Orthorhombic Nb3MoRu from first principles

The starting structure is a calculated one from the Alexandria database (agm005813112).

Our DFT code relaxed the cell in r2SCAN, with our DFT code's soft PAW datasets, plane waves to 500 eV, Gaussian smearing of 0.1 eV. That geometry also served for the hybrid HSE06 (our DFT code). A copy was also relaxed with PBEsol (our DFT code) and the machine-learned potential PET-OMat-S.

Computing times, on virtual CPUs of a shared AMD EPYC server
Method | k-points | One run
r2SCAN (our DFT code) | 8×8×8 | 2.1 min on 1 CPU
r2SCAN (VASP) | 8×8×8 | not given
PBEsol (our DFT code) | 8×8×8 | 79 s on 1 CPU
r2SCAN+SOC (our DFT code) | 8×8×8 | 3.4 min on 4 CPUs
HSE06 (our DFT code) | 8×8×8 | 3.4 min on 16 CPUs
PET-OMat-S | n/a | under 1 s on 1 CPU
One run is the wall time to compute the 10-atom cell from scratch, at fixed geometry with those k-points, plus any analysis of its bands, orbitals and charges, which differs between methods.

HSE06 tends to make a metal's bands too wide and its moments too large, so a GGA is often nearer to measurement. The density of states is a broadened average over interpolated bands, and can be 20% or more from the value at the Fermi level itself.

{"space_group": "Cmcm (No. 63)", "abc_angstrom": [4.521, 16.23, 4.517], "angles": [90, 90, 90], "sites": [["Nb", "4c", 0, 0.0547, 0.75], ["Nb", "4c", 0, 0.7499, 0.25], ["Nb", "4c", 0, 0.554, 0.25], ["Mo", "4c", 0, 0.3485, 0.25], ["Ru", "4c", 0, 0.1509, 0.25]]}

At 0 K, PBEsol finds no imaginary vibration at the zone centre.

Property | r2SCAN | HSE06 | PBEsol | PET-OMat-S
Formation energy (eV/atom) | −0.257 | n/a | −0.214 | −0.190
Volume per atom (Å³) | 16.57 | n/a | 16.20 | 16.84
Bulk modulus (GPa) | n/a | n/a | 234 | 215
Density of states at E_F (states/eV per atom) | 0.41 | 0.30 | 0.46 | n/a
Shear modulus (GPa) | n/a | n/a | 99 | 85
Debye temperature from elasticity (K) | n/a | n/a | 419 | 391
Highest phonon at Γ (cm⁻¹) | n/a | n/a | 258 | 256

It has no band gap in r2SCAN. It has none in HSE06 either.